Relaxed structures: ScNi6P4

One point defect at a time was put into ScNi6P4: Ni-on-P antisite (9-fold site); H interstitial. The perfect cell has 33 atoms. Its lattice was held, and the atoms relaxed.

ScNi6P4 (P-6m2), relaxed in PBEsol:
{"group": "P-6m2", "cell": {"a": 6.507, "c": 3.486}, "sites": [["Ni", "3j", 0.5362, 0.0725, 0], ["Ni", "3k", 0.2007, 0.4014, 0.5], ["P", "1c", "1/3", "2/3", 0], ["P", "3k", 0.3712, 0.1856, 0.5], ["Sc", "1a", 0, 0, 0]]}

A neutral Ni-on-P antisite (9-fold site) in ScNi6P4 (P-6m2), 33-atom cell, spin-polarized, relaxed in PBEsol:
{"group": "R32", "cell": {"a": 11.27, "c": 10.457}, "sites": [["Ni", "3a", 0, 0, 0], ["Ni", "9d", 0, 0.7881, 0], ["Ni", "9e", 0, 0.1352, 0.5], ["Ni", "18f", 0.0031, 0.137, 0.8215], ["Ni", "18f", 0.004, 0.8011, 0.337], ["P", "6c", 0, 0, 0.336], ["P", "9e", 0, 0.5223, 0.5], ["P", "18f", 0.0038, 0.5192, 0.8345], ["Sc", "9d", 0, 0.3228, 0]]}

A neutral H interstitial in ScNi6P4 (P-6m2), 33-atom cell, relaxed in PBEsol:
34
Lattice="3.2534 -5.6351 3.4856 3.2534 5.6351 3.4856 -6.5068 0 3.4856" pbc="T T T"
Ni 1.211 -3.05 3.497
Ni -1.285 -3.016 3.488
P 3.136 -1.974 3.487
P -3.232 -1.875 3.492
Sc -0.01 -0.031 3.492
Ni -3.207 0.397 3.507
Ni 3.159 0.426 3.473
Ni 1.99 2.67 3.46
Ni 4.584 -1.103 5.09
P -1.419 -4.583 5.246
P 1.436 -4.594 5.241
Ni -3.235 -3.357 5.214
P 0.002 -2.093 5.242
Ni -4.547 -1.142 5.205
Ni 1.978 -1.133 5.225
P -4.715 1.031 5.23
P -1.803 1.095 5.21
P 1.821 1.057 5.207
P 4.694 1.081 5.234
Ni 0.016 2.277 5.195
P -3.228 3.544 5.227
P 3.245 3.539 5.217
Ni 1.296 4.506 5.228
Ni 3.25 -3.374 5.267
Ni -1.276 4.511 5.262
Ni -1.934 -1.089 5.37
Ni -1.304 -3.106 6.988
Ni 1.254 -2.985 6.969
P 3.263 -1.854 6.964
H -1.746 -0.709 6.972
Sc 6.482 0.009 6.965
Sc 0.128 0.064 6.971
Ni 3.252 0.397 6.963
Ni -1.97 2.583 6.966
